Relaxed structures: NiWP2

In NiWP2, every Ni atom was replaced by Co, Ru or Pd. Each began in the structure of NiWP2, and the atoms and the lattice relaxed within its symmetry.

NiWP2 (P63/mmc), relaxed in SOGGA (VASP):
{"group": "P6_3/mmc", "cell": {"a": 3.303, "c": 11.059}, "sites": [["Ni", "2a", 0, 0, 0], ["P", "4f", "1/3", "2/3", 0.1109], ["W", "2b", 0, 0, 0.25]]}

CoWP2 (P63/mmc), relaxed in SOGGA (VASP):
{"group": "P6_3/mmc", "cell": {"a": 3.26, "c": 11.068}, "sites": [["Co", "2a", 0, 0, 0], ["P", "4f", "1/3", "2/3", 0.107], ["W", "2b", 0, 0, 0.25]]}

CoWP2 (P63/mmc), relaxed in r2SCAN+rVV10 (our DFT code):
{"group": "P6_3/mmc", "cell": {"a": 3.281, "c": 11.136}, "sites": [["Co", "2a", 0, 0, 0], ["P", "4f", "1/3", "2/3", 0.1082], ["W", "2b", 0, 0, 0.25]]}

RuWP2 (P63/mmc), unstable to distortion according to a learned potential, relaxed in PBEsol (our DFT code):
{"group": "P6_3/mmc", "cell": {"a": 3.314, "c": 11.829}, "sites": [["P", "4f", "1/3", "2/3", 0.1203], ["Ru", "2a", 0, 0, 0], ["W", "2b", 0, 0, 0.25]]}

RuWP2 (P63/mmc), unstable to distortion according to a learned potential, relaxed in LDA (VASP):
{"group": "P6_3/mmc", "cell": {"a": 3.305, "c": 11.78}, "sites": [["P", "4f", "1/3", "2/3", 0.1201], ["Ru", "2a", 0, 0, 0], ["W", "2b", 0, 0, 0.25]]}

RuWP2 (P63/mmc), unstable to distortion according to a learned potential, relaxed in SOGGA (VASP):
{"group": "P6_3/mmc", "cell": {"a": 3.3, "c": 11.817}, "sites": [["P", "4f", "1/3", "2/3", 0.1201], ["Ru", "2a", 0, 0, 0], ["W", "2b", 0, 0, 0.25]]}

RuWP2 (P63/mmc), unstable to distortion according to a learned potential, relaxed in r2SCAN+rVV10 (our DFT code):
{"group": "P6_3/mmc", "cell": {"a": 3.327, "c": 11.854}, "sites": [["P", "4f", "1/3", "2/3", 0.1208], ["Ru", "2a", 0, 0, 0], ["W", "2b", 0, 0, 0.25]]}

RuWP2 (P63/mmc), unstable to distortion according to a learned potential, relaxed in HSE06 (our DFT code):
{"group": "P6_3/mmc", "cell": {"a": 3.315, "c": 11.818}, "sites": [["P", "4f", "1/3", "2/3", 0.1209], ["Ru", "2a", 0, 0, 0], ["W", "2b", 0, 0, 0.25]]}

PdWP2 (P63/mmc), relaxed in LDA (VASP):
{"group": "P6_3/mmc", "cell": {"a": 3.386, "c": 11.793}, "sites": [["P", "4f", "1/3", "2/3", 0.1263], ["Pd", "2a", 0, 0, 0], ["W", "2b", 0, 0, 0.25]]}

PdWP2 (P63/mmc), relaxed in SOGGA (VASP):
{"group": "P6_3/mmc", "cell": {"a": 3.38, "c": 11.841}, "sites": [["P", "4f", "1/3", "2/3", 0.1262], ["Pd", "2a", 0, 0, 0], ["W", "2b", 0, 0, 0.25]]}

PdWP2 (P63/mmc), relaxed in r2SCAN+rVV10 (our DFT code):
{"group": "P6_3/mmc", "cell": {"a": 3.403, "c": 11.958}, "sites": [["P", "4f", "1/3", "2/3", 0.1278], ["Pd", "2a", 0, 0, 0], ["W", "2b", 0, 0, 0.25]]}

PdWP2 (P63/mmc), held on the lattice of NiWP2, relaxed in r2SCAN (our DFT code):
{"group": "P6_3/mmc", "cell": {"a": 3.333, "c": 11.161}, "sites": [["P", "4f", "1/3", "2/3", 0.1245], ["Pd", "2a", 0, 0, 0], ["W", "2b", 0, 0, 0.25]]}

PdWP2 (P63/mmc), held on the lattice of NiWP2, relaxed in PBEsol (our DFT code):
{"group": "P6_3/mmc", "cell": {"a": 3.316, "c": 11.086}, "sites": [["P", "4f", "1/3", "2/3", 0.1236], ["Pd", "2a", 0, 0, 0], ["W", "2b", 0, 0, 0.25]]}

PdWP2 (P63/mmc), held on the lattice of NiWP2, relaxed in LDA (VASP):
{"group": "P6_3/mmc", "cell": {"a": 3.303, "c": 11.03}, "sites": [["P", "4f", "1/3", "2/3", 0.1233], ["Pd", "2a", 0, 0, 0], ["W", "2b", 0, 0, 0.25]]}

PdWP2 (P63/mmc), held on the lattice of NiWP2, relaxed in SOGGA (VASP):
{"group": "P6_3/mmc", "cell": {"a": 3.303, "c": 11.059}, "sites": [["P", "4f", "1/3", "2/3", 0.1232], ["Pd", "2a", 0, 0, 0], ["W", "2b", 0, 0, 0.25]]}

PdWP2 (P63/mmc), held on the lattice of NiWP2, relaxed in r2SCAN+rVV10 (our DFT code):
{"group": "P6_3/mmc", "cell": {"a": 3.325, "c": 11.14}, "sites": [["P", "4f", "1/3", "2/3", 0.1243], ["Pd", "2a", 0, 0, 0], ["W", "2b", 0, 0, 0.25]]}

PdWP2 (P63/mmc), held on the lattice of NiWP2, relaxed in HSE06 (our DFT code):
{"group": "P6_3/mmc", "cell": {"a": 3.3, "c": 11.227}, "sites": [["P", "4f", "1/3", "2/3", 0.1244], ["Pd", "2a", 0, 0, 0], ["W", "2b", 0, 0, 0.25]]}
